Orthorhombic Li2EuGaF7 from first principles

The starting structure is that of Na2MgAlF7 (Imma), with Mg replaced by Eu, Na replaced by Li, and Al replaced by Ga.

Method
VASP relaxed the atoms and the lattice in PBE+U, with PBE PAW potentials (Li_sv, F, Ga_d, Eu), a 520 eV cutoff, Gaussian smearing of 0.05 eV, U = 6 eV on Eu f and 4×4×4 k-points along the computed cell's own vectors. The spins are collinear and spin–orbit coupling is left out, so no moment has an orbital part. An atom's moment is the part within a sphere round it, so the atoms' moments needn't add up to the cell's. In a test, a search of spin orders like the one below ended with antiparallel spins for three in four known antiferromagnets, and with parallel ones for seven in eight ferromagnets.

Computing times, on virtual CPUs of a shared Intel Xeon server
Method | k-points | Work | Runs | Total CPU time
PBE+U (VASP) | 4×4×4 | 1 cell of 22 atoms, relaxed | 3 | 4.5 h
A total includes any relaxation, mostly from another method's geometry, and further runs for band edges, spin states, other properties or references, whose cells and meshes can differ.

A machine-learned potential finds that the relaxed structure, once disturbed, distorts and gains about 35 meV per atom or more. The atoms moved far, or the cell changed much in shape, as it relaxed. So its bonds may not be those of the starting structure. The PBE+U formation energy is against the pure elements, each relaxed by the same method. It includes the fitted corrections of Wang et al. (2021) that the Materials Project uses: −0.462 eV for each F. In a test on known compounds, such values lay typically 0.05 eV per atom from measured enthalpies, and over 0.18 in one case of ten. It doesn't show whether the crystal is stable against other compounds.

Results
Net spin moment of the 22-atom cell: PBE+U gives 14.00 μB
Formation energy: PBE+U gives −3.317 eV/atom
Volume: PBE+U gives 12.72 Å³ per atom

In PBE+U the state given has parallel spins, and a gap at the computed k-points. Its spins started with sizes of 7 μB on Eu. The crystal was first relaxed from a start with parallel spins, and one other pattern of signs was then tried at that geometry. The first state is the one given. The other had antiparallel spins that cancel, and lay 1 meV per atom of Eu above it. So small a difference leaves the true order open. The relaxation kept the symmetry of the atoms and their starting spins. Any distortions of under 0.02 Å were then averaged out.

Structure
The crystal is orthorhombic, Imma (No. 74), with a = 7.550 Å, b = 10.679 Å, c = 6.941 Å. These and the sites are of the conventional cell, and the computed one has 22 atoms.

Element | Site | Position | Spin moment in PBE+U (μB)
Li | 4d | 1/4, 1/4, 3/4 | 0.00
Li | 4a | 0, 0, 0 | 0.00
F | 4e | 0, 3/4, 0.0176 | −0.01
F | 8h | 0, 0.0679, 0.2415 | 0.00
F | 16j | 0.1806, 0.1197, 0.5555 | 0.00
Ga | 4b | 0, 0, 1/2 | 0.00
Eu | 4c | 1/4, 1/4, 1/4 | 6.74